Relaxed structures: HfZrIr2As2

In HfZrIr2As2, every Ir atom was replaced by Co or Rh. Each began in the structure of HfZrIr2As2, and the atoms and the lattice relaxed within its symmetry.

HfZrIr2As2 (P-4m2), relaxed in PBEsol+U (VASP):
{"group": "P-4m2", "cell": {"a": 4.298, "c": 6.077}, "sites": [["As", "1b", 0.5, 0.5, 0], ["As", "1d", 0, 0, 0.5], ["Hf", "1a", 0, 0, 0], ["Ir", "2g", 0, 0.5, 0.2479], ["Zr", "1c", 0.5, 0.5, 0.5]]}

HfZrIr2As2 (P-4m2), relaxed in r2SCAN+rVV10 (our DFT code):
{"group": "P-4m2", "cell": {"a": 4.308, "c": 6.092}, "sites": [["As", "1b", 0.5, 0.5, 0], ["As", "1d", 0, 0, 0.5], ["Hf", "1a", 0, 0, 0], ["Ir", "2g", 0, 0.5, 0.2482], ["Zr", "1c", 0.5, 0.5, 0.5]]}

HfZrIr2As2 (P-4m2), relaxed in revPBE0 (our DFT code):
{"group": "P-4m2", "cell": {"a": 4.319, "c": 6.107}, "sites": [["As", "1b", 0.5, 0.5, 0], ["As", "1d", 0, 0, 0.5], ["Hf", "1a", 0, 0, 0], ["Ir", "2g", 0, 0.5, 0.2491], ["Zr", "1c", 0.5, 0.5, 0.5]]}

HfZrCo2As2 (P-4m2), relaxed in PBEsol (our DFT code):
{"group": "P-4m2", "cell": {"a": 4.069, "c": 5.755}, "sites": [["As", "1b", 0.5, 0.5, 0], ["As", "1d", 0, 0, 0.5], ["Co", "2g", 0, 0.5, 0.2494], ["Hf", "1a", 0, 0, 0], ["Zr", "1c", 0.5, 0.5, 0.5]]}

HfZrCo2As2 (P-4m2), relaxed in r2SCAN (our DFT code):
{"group": "P-4m2", "cell": {"a": 4.092, "c": 5.787}, "sites": [["As", "1b", 0.5, 0.5, 0], ["As", "1d", 0, 0, 0.5], ["Co", "2g", 0, 0.5, 0.2491], ["Hf", "1a", 0, 0, 0], ["Zr", "1c", 0.5, 0.5, 0.5]]}

HfZrCo2As2 (P-4m2), relaxed in BEEF-vdW (VASP):
{"group": "P-4m2", "cell": {"a": 4.126, "c": 5.836}, "sites": [["As", "1b", 0.5, 0.5, 0], ["As", "1d", 0, 0, 0.5], ["Co", "2g", 0, 0.5, 0.2489], ["Hf", "1a", 0, 0, 0], ["Zr", "1c", 0.5, 0.5, 0.5]]}

HfZrCo2As2 (P-4m2), relaxed in PBEsol+U (VASP):
{"group": "P-4m2", "cell": {"a": 4.045, "c": 5.721}, "sites": [["As", "1b", 0.5, 0.5, 0], ["As", "1d", 0, 0, 0.5], ["Co", "2g", 0, 0.5, 0.2487], ["Hf", "1a", 0, 0, 0], ["Zr", "1c", 0.5, 0.5, 0.5]]}

HfZrCo2As2 (P-4m2), relaxed in r2SCAN+rVV10 (our DFT code):
{"group": "P-4m2", "cell": {"a": 4.08, "c": 5.77}, "sites": [["As", "1b", 0.5, 0.5, 0], ["As", "1d", 0, 0, 0.5], ["Co", "2g", 0, 0.5, 0.2491], ["Hf", "1a", 0, 0, 0], ["Zr", "1c", 0.5, 0.5, 0.5]]}

HfZrCo2As2 (P-4m2), relaxed in revPBE0 (our DFT code):
{"group": "P-4m2", "cell": {"a": 4.089, "c": 5.781}, "sites": [["As", "1b", 0.5, 0.5, 0], ["As", "1d", 0, 0, 0.5], ["Co", "2g", 0, 0.5, 0.2499], ["Hf", "1a", 0, 0, 0], ["Zr", "1c", 0.5, 0.5, 0.5]]}

HfZrRh2As2 (P-4m2), relaxed in PBEsol (our DFT code):
{"group": "P-4m2", "cell": {"a": 4.258, "c": 6.022}, "sites": [["As", "1b", 0.5, 0.5, 0], ["As", "1d", 0, 0, 0.5], ["Hf", "1a", 0, 0, 0], ["Rh", "2g", 0, 0.5, 0.2489], ["Zr", "1c", 0.5, 0.5, 0.5]]}

HfZrRh2As2 (P-4m2), relaxed in r2SCAN (our DFT code):
{"group": "P-4m2", "cell": {"a": 4.284, "c": 6.058}, "sites": [["As", "1b", 0.5, 0.5, 0], ["As", "1d", 0, 0, 0.5], ["Hf", "1a", 0, 0, 0], ["Rh", "2g", 0, 0.5, 0.2485], ["Zr", "1c", 0.5, 0.5, 0.5]]}

HfZrRh2As2 (P-4m2), relaxed in BEEF-vdW (VASP):
{"group": "P-4m2", "cell": {"a": 4.319, "c": 6.109}, "sites": [["As", "1b", 0.5, 0.5, 0], ["As", "1d", 0, 0, 0.5], ["Hf", "1a", 0, 0, 0], ["Rh", "2g", 0, 0.5, 0.2481], ["Zr", "1c", 0.5, 0.5, 0.5]]}

HfZrRh2As2 (P-4m2), relaxed in PBEsol+U (VASP):
{"group": "P-4m2", "cell": {"a": 4.258, "c": 6.022}, "sites": [["As", "1b", 0.5, 0.5, 0], ["As", "1d", 0, 0, 0.5], ["Hf", "1a", 0, 0, 0], ["Rh", "2g", 0, 0.5, 0.2482], ["Zr", "1c", 0.5, 0.5, 0.5]]}

HfZrRh2As2 (P-4m2), relaxed in r2SCAN+rVV10 (our DFT code):
{"group": "P-4m2", "cell": {"a": 4.271, "c": 6.041}, "sites": [["As", "1b", 0.5, 0.5, 0], ["As", "1d", 0, 0, 0.5], ["Hf", "1a", 0, 0, 0], ["Rh", "2g", 0, 0.5, 0.2485], ["Zr", "1c", 0.5, 0.5, 0.5]]}

HfZrRh2As2 (P-4m2), relaxed in revPBE0 (our DFT code):
{"group": "P-4m2", "cell": {"a": 4.284, "c": 6.056}, "sites": [["As", "1b", 0.5, 0.5, 0], ["As", "1d", 0, 0, 0.5], ["Hf", "1a", 0, 0, 0], ["Rh", "2g", 0, 0.5, 0.2494], ["Zr", "1c", 0.5, 0.5, 0.5]]}

HfZrCo2As2 (P-4m2), held on the lattice of HfZrIr2As2, relaxed in HSE06 (our DFT code):
{"group": "P-4m2", "cell": {"a": 4.307, "c": 6.09}, "sites": [["As", "1b", 0.5, 0.5, 0], ["As", "1d", 0, 0, 0.5], ["Co", "2g", 0, 0.5, 0.2491], ["Hf", "1a", 0, 0, 0], ["Zr", "1c", 0.5, 0.5, 0.5]]}

HfZrCo2As2 (P-4m2), held on the lattice of HfZrIr2As2, relaxed in PBEsol (our DFT code):
{"group": "P-4m2", "cell": {"a": 4.298, "c": 6.077}, "sites": [["As", "1b", 0.5, 0.5, 0], ["As", "1d", 0, 0, 0.5], ["Co", "2g", 0, 0.5, 0.2485], ["Hf", "1a", 0, 0, 0], ["Zr", "1c", 0.5, 0.5, 0.5]]}

HfZrCo2As2 (P-4m2), held on the lattice of HfZrIr2As2, relaxed in r2SCAN (our DFT code):
{"group": "P-4m2", "cell": {"a": 4.321, "c": 6.109}, "sites": [["As", "1b", 0.5, 0.5, 0], ["As", "1d", 0, 0, 0.5], ["Co", "2g", 0, 0.5, 0.2481], ["Hf", "1a", 0, 0, 0], ["Zr", "1c", 0.5, 0.5, 0.5]]}

HfZrCo2As2 (P-4m2), held on the lattice of HfZrIr2As2, relaxed in BEEF-vdW (VASP):
{"group": "P-4m2", "cell": {"a": 4.355, "c": 6.158}, "sites": [["As", "1b", 0.5, 0.5, 0], ["As", "1d", 0, 0, 0.5], ["Co", "2g", 0, 0.5, 0.2477], ["Hf", "1a", 0, 0, 0], ["Zr", "1c", 0.5, 0.5, 0.5]]}

HfZrCo2As2 (P-4m2), held on the lattice of HfZrIr2As2, relaxed in PBEsol+U (VASP):
{"group": "P-4m2", "cell": {"a": 4.298, "c": 6.077}, "sites": [["As", "1b", 0.5, 0.5, 0], ["As", "1d", 0, 0, 0.5], ["Co", "2g", 0, 0.5, 0.2475], ["Hf", "1a", 0, 0, 0], ["Zr", "1c", 0.5, 0.5, 0.5]]}

HfZrCo2As2 (P-4m2), held on the lattice of HfZrIr2As2, relaxed in r2SCAN+rVV10 (our DFT code):
{"group": "P-4m2", "cell": {"a": 4.308, "c": 6.092}, "sites": [["As", "1b", 0.5, 0.5, 0], ["As", "1d", 0, 0, 0.5], ["Co", "2g", 0, 0.5, 0.2481], ["Hf", "1a", 0, 0, 0], ["Zr", "1c", 0.5, 0.5, 0.5]]}

HfZrCo2As2 (P-4m2), held on the lattice of HfZrIr2As2, relaxed in revPBE0 (our DFT code):
{"group": "P-4m2", "cell": {"a": 4.319, "c": 6.107}, "sites": [["As", "1b", 0.5, 0.5, 0], ["As", "1d", 0, 0, 0.5], ["Co", "2g", 0, 0.5, 0.2492], ["Hf", "1a", 0, 0, 0], ["Zr", "1c", 0.5, 0.5, 0.5]]}
